Relaxed structures: MnGa2Al6

In MnGa2Al6, every Ga atom was replaced by Zn or In. Each began in the structure of MnGa2Al6, and the atoms and the lattice relaxed within its symmetry.

MnGa2Al6 (P-62c), relaxed in BEEF-vdW (VASP):
{"group": "P-62c", "cell": {"a": 7.157, "c": 6.38}, "sites": [["Al", "6g", 0, 0.3821, 0], ["Al", "6h", 0.0189, 0.7154, 0.25], ["Ga", "2a", 0, 0, 0], ["Ga", "2d", "1/3", "2/3", 0.75], ["Mn", "2c", "1/3", "2/3", 0.25]]}

MnZn2Al6 (P-62c), spin-polarized, relaxed in PBEsol (our DFT code):
{"group": "P-62c", "cell": {"a": 7.214, "c": 5.771}, "sites": [["Al", "6g", 0, 0.3744, 0], ["Al", "6h", 0.0112, 0.7128, 0.25], ["Mn", "2c", "1/3", "2/3", 0.25], ["Zn", "2a", 0, 0, 0], ["Zn", "2d", "1/3", "2/3", 0.75]]}

MnZn2Al6 (P-62c), spin-polarized, relaxed in BEEF-vdW (VASP) (doubtful):
{"group": "P-62c", "cell": {"a": 7.321, "c": 5.856}, "sites": [["Al", "6g", 0, 0.3725, 0], ["Al", "6h", 0.0109, 0.7104, 0.25], ["Mn", "2c", "1/3", "2/3", 0.25], ["Zn", "2a", 0, 0, 0], ["Zn", "2d", "1/3", "2/3", 0.75]]}

MnIn2Al6 (P-62c), spin-polarized, unstable to distortion according to a learned potential, relaxed in PBEsol (our DFT code):
{"group": "P-62c", "cell": {"a": 7.925, "c": 5.809}, "sites": [["Al", "6g", 0, 0.3836, 0], ["Al", "6h", 0.0389, 0.7106, 0.25], ["In", "2a", 0, 0, 0], ["In", "2d", "1/3", "2/3", 0.75], ["Mn", "2c", "1/3", "2/3", 0.25]]}

MnIn2Al6 (P-62c), spin-polarized, unstable to distortion according to a learned potential, relaxed in BEEF-vdW (VASP):
{"group": "P-62c", "cell": {"a": 8.098, "c": 5.824}, "sites": [["Al", "6g", 0, 0.3839, 0], ["Al", "6h", 0.0412, 0.7114, 0.25], ["In", "2a", 0, 0, 0], ["In", "2d", "1/3", "2/3", 0.75], ["Mn", "2c", "1/3", "2/3", 0.25]]}
